Computed properties of Al2B3N3Sb2 (R3m)

Al2B3N3Sb2 was derived from In2B3N3P2 (R3m; itself made from BN by substitution) by replacing In by Al, then replacing P by Sb.

Method
The geometry is from r2SCAN+rVV10 (VASP, 520 eV cutoff) under symmetry constraints. Values from vdW-DF2 (VASP) follow a separate relaxation.

Computing times, on virtual CPUs of a shared Intel Xeon server
Method | k-points | One run
r2SCAN+rVV10 (VASP) | 12×12×12 | 4.5 min on 4 CPUs
vdW-DF2 (VASP) | 12×12×12 | 5.3 min on 2 CPUs
LAK (VASP) | 12×12×12 | 19 min on 2 CPUs
One run is the wall time to compute the 10-atom cell from scratch, at fixed geometry with those k-points, plus any analysis of its bands, orbitals and charges, which differs between methods.

An atom moved by 0.8 Å as the cell relaxed, so its bonds may not be those that it was built with. A machine-learned potential finds that this structure, once disturbed, distorts and gains at least 196 meV per atom. vdW-DF2 is the second nonlocal van der Waals functional, made for molecules. The density of states is a broadened average over interpolated bands, and can be 20% or more from the value at the Fermi level itself.

Structure
The crystal is trigonal (R3m). Its primitive cell in JSON:
{"lattice_angstrom": [[-1.4553, 2.5207, 0.0], [1.4553, 2.5207, 0.0], [-1.4553, -0.8402, -17.3509]], "species": ["B", "B", "B", "N", "N", "N", "Sb", "Sb", "Al", "Al"], "fractional": [[0.0244, 0.9512, 0.9268], [0.5936, 0.8128, 0.2192], [0.7779, 0.4442, 0.6664], [0.2621, 0.4758, 0.2137], [0.4355, 0.1291, 0.6936], [0.0525, 0.8951, 0.8426], [0.6599, 0.6801, 0.0202], [0.8235, 0.353, 0.5295], [0.2213, 0.5574, 0.3362], [0.3994, 0.2013, 0.8019]]}

Properties
Formation energy (eV/atom): r2SCAN+rVV10 gives −0.049, vdW-DF2 gives 0.075
Volume per atom (Å³): r2SCAN+rVV10 gives 12.73, vdW-DF2 gives 14.22
Density of states at E_F (states/eV per atom): r2SCAN+rVV10 gives 0.21, vdW-DF2 gives 0.23

It has no band gap in r2SCAN+rVV10, and the states at the Fermi level are mainly Sb p and B p.